Relaxed structures: MgCd3Zn2Te6

Biaxial strain was applied to MgCd3Zn2Te6 in the (0001) plane. Positive strain is tensile. Indices refer to the conventional cell of the ordered crystal (P3m1). The atoms and the rest of the lattice relaxed, so that the only stress is the imposed one.

MgCd3Zn2Te6 (P3m1), -2% biaxial strain in the (0001) plane, relaxed in PBEsol (VASP):
{"group": "P3m1", "cell": {"a": 4.383, "c": 22.481}, "sites": [["Cd", "1a", 0, 0, 0.6665], ["Cd", "1c", "2/3", "1/3", 0.4932], ["Cd", "1c", "2/3", "1/3", 0.84], ["Mg", "1a", 0, 0, 0.0106], ["Te", "1a", 0, 0, 0.1348], ["Te", "1a", 0, 0, 0.4438], ["Te", "1a", 0, 0, 0.7906], ["Te", "1c", "2/3", "1/3", 0.2899], ["Te", "1c", "2/3", "1/3", 0.6172], ["Te", "1c", "2/3", "1/3", 0.964], ["Zn", "1a", 0, 0, 0.3268], ["Zn", "1c", "2/3", "1/3", 0.1726]]}

MgCd3Zn2Te6 (P3m1), -1% biaxial strain in the (0001) plane, relaxed in PBEsol (VASP):
{"group": "P3m1", "cell": {"a": 4.428, "c": 22.319}, "sites": [["Cd", "1a", 0, 0, 0.666], ["Cd", "1c", "2/3", "1/3", 0.4927], ["Cd", "1c", "2/3", "1/3", 0.8393], ["Mg", "1a", 0, 0, 0.0098], ["Te", "1a", 0, 0, 0.1351], ["Te", "1a", 0, 0, 0.4446], ["Te", "1a", 0, 0, 0.7912], ["Te", "1c", "2/3", "1/3", 0.2904], ["Te", "1c", "2/3", "1/3", 0.6179], ["Te", "1c", "2/3", "1/3", 0.9645], ["Zn", "1a", 0, 0, 0.3266], ["Zn", "1c", "2/3", "1/3", 0.172]]}

MgCd3Zn2Te6 (P3m1), +1% biaxial strain in the (0001) plane, relaxed in PBEsol (VASP):
{"group": "P3m1", "cell": {"a": 4.517, "c": 22.007}, "sites": [["Cd", "1a", 0, 0, 0.6648], ["Cd", "1c", "2/3", "1/3", 0.4918], ["Cd", "1c", "2/3", "1/3", 0.8379], ["Mg", "1a", 0, 0, 0.0083], ["Te", "1a", 0, 0, 0.1355], ["Te", "1a", 0, 0, 0.4462], ["Te", "1a", 0, 0, 0.7923], ["Te", "1c", "2/3", "1/3", 0.2913], ["Te", "1c", "2/3", "1/3", 0.6193], ["Te", "1c", "2/3", "1/3", 0.9654], ["Zn", "1a", 0, 0, 0.3262], ["Zn", "1c", "2/3", "1/3", 0.171]]}

MgCd3Zn2Te6 (P3m1), +2% biaxial strain in the (0001) plane, relaxed in PBEsol (VASP):
{"group": "P3m1", "cell": {"a": 4.562, "c": 21.853}, "sites": [["Cd", "1a", 0, 0, 0.6642], ["Cd", "1c", "2/3", "1/3", 0.4914], ["Cd", "1c", "2/3", "1/3", 0.8373], ["Mg", "1a", 0, 0, 0.0075], ["Te", "1a", 0, 0, 0.1357], ["Te", "1a", 0, 0, 0.447], ["Te", "1a", 0, 0, 0.7929], ["Te", "1c", "2/3", "1/3", 0.2917], ["Te", "1c", "2/3", "1/3", 0.62], ["Te", "1c", "2/3", "1/3", 0.9659], ["Zn", "1a", 0, 0, 0.326], ["Zn", "1c", "2/3", "1/3", 0.1705]]}

MgCd3Zn2Te6 (P3m1), +2% biaxial strain in the (0001) plane, other dimensions held, relaxed in PBEsol (VASP):
{"group": "P3m1", "cell": {"a": 4.562, "c": 22.16}, "sites": [["Cd", "1a", 0, 0, 0.6646], ["Cd", "1c", "2/3", "1/3", 0.4918], ["Cd", "1c", "2/3", "1/3", 0.8375], ["Mg", "1a", 0, 0, 0.0079], ["Te", "1a", 0, 0, 0.1355], ["Te", "1a", 0, 0, 0.4466], ["Te", "1a", 0, 0, 0.7923], ["Te", "1c", "2/3", "1/3", 0.2914], ["Te", "1c", "2/3", "1/3", 0.6195], ["Te", "1c", "2/3", "1/3", 0.9652], ["Zn", "1a", 0, 0, 0.3265], ["Zn", "1c", "2/3", "1/3", 0.1712]]}
